Relaxed structures: V5Pt

In V5Pt, every V atom was replaced by Mo or Ta. Each began in the structure of V5Pt, and the atoms and the lattice relaxed within its symmetry.

Mo5Pt (Cmmm), held on the lattice of V5Pt, relaxed in r2SCAN:
{"group": "Cmmm", "cell": {"a": 4.329, "b": 12.332, "c": 3.024}, "sites": [["Mo", "2a", 0, 0, 0], ["Mo", "4i", 0, 0.3271, 0], ["Mo", "4j", 0, 0.1613, 0.5], ["Pt", "2c", 0, 0.5, 0.5]]}
